Relaxed structures: CdSiH6

One point defect at a time was put into CdSiH6: Si vacancy; Cd vacancy. The perfect cell has 32 atoms. Its lattice was held, and the atoms relaxed.

A neutral Si vacancy in CdSiH6 (R-3), 32-atom cell, relaxed in PBE (VASP):
{"group": "R-3", "cell": {"a": 10.152, "c": 12.452}, "sites": [["Cd", "3b", 0, 0, 0.5], ["Cd", "9d", 0, 0.5, 0.5], ["H", "18f", 0.0171, 0.256, 0.2608], ["H", "18f", 0.0201, 0.7575, 0.2579], ["H", "18f", 0.0865, 0.9037, 0.4085], ["H", "18f", 0.0866, 0.1737, 0.9127], ["Si", "9e", 0, 0.5, 0]]}

A neutral Cd vacancy in CdSiH6 (R-3), 32-atom cell, relaxed in PBE (VASP):
{"group": "R-3", "cell": {"a": 10.152, "c": 12.452}, "sites": [["Cd", "9d", 0, 0.5, 0.5], ["H", "18f", 0.0115, 0.7528, 0.2572], ["H", "18f", 0.0135, 0.254, 0.2552], ["H", "18f", 0.0696, 0.1485, 0.9258], ["H", "18f", 0.0949, 0.9027, 0.4036], ["Si", "3a", 0, 0, 0], ["Si", "9e", 0, 0.5, 0]]}
